Crystal record: NaEuF3 (Pm-3m)

This crystal was derived from CsEuF3 (Pm-3m) by replacing Cs by Na.

The geometry is from PBEsol (our DFT code, 420 eV cutoff) under symmetry constraints. Single-point runs followed with PBEsol+SOC (VASP).

Computing times, on virtual CPUs of a shared AMD EPYC server
Method | k-points | One run
PBEsol (our DFT code) | 8×8×8 | 24 s on 1 CPU
PBEsol+SOC (VASP) | 8×8×8 | not given
r2SCAN (VASP) | 8×8×8 | not given
mBEEF (VASP) | 8×8×8 | not given
One run is the wall time to compute the 5-atom cell from scratch, at fixed geometry with those k-points, plus any analysis of its bands, orbitals and charges, which differs between methods.

A machine-learned potential finds that this structure, once disturbed, distorts and gains at least 157 meV per atom. PBEsol often misses the gap of magnetic compounds like this one. PBEsol: Without U the 4f levels lie too near the Fermi level. PBEsol+SOC: Without U the 4f levels lie too near the Fermi level; the spins' axis needn't be the easy one; such a functional's orbital moments tend to be too small, by 30 to 50% in metallic Fe and Co and several times over in CoO; the orbital moments and any gap depend on which of an open shell's states the run finds, which needn't be the lowest. Bulk NaEuF3 was computed with parallel spins. At its relaxed geometry under PBEsol, the lower of two antiparallel starts ends within 15 meV per magnetic atom, so the true order is left open.

The crystal is cubic (Pm-3m). Its primitive cell in fractional coordinates:
a, b, c = 4.637, 4.637, 4.637 Å; α, β, γ = 90°, 90°, 90°
F 0 0.5 0.5
F 0.5 0 0.5
F 0.5 0.5 0
Na 0 0 0
Eu 0.5 0.5 0.5

Property | Method and value
Formation energy (eV/atom) | PBEsol gives −3.099
Spin moment per atom (μB) | PBEsol gives 1.35, PBEsol+SOC gives 1.33
Volume per atom (Å³) | PBEsol gives 19.94
Bulk modulus (GPa) | PBEsol gives 49

It has no band gap in PBEsol, and the states at the Fermi level are mainly Eu f. The hybrid HSE06 in our DFT code has no result, as its electronic state failed the program's own checks. The hybrid HSEsol in our DFT code has no result, as its electronic state failed the program's own checks.

At 0 K, PBEsol finds it unstable, with imaginary vibration at the zone centre (down to 122i cm⁻¹).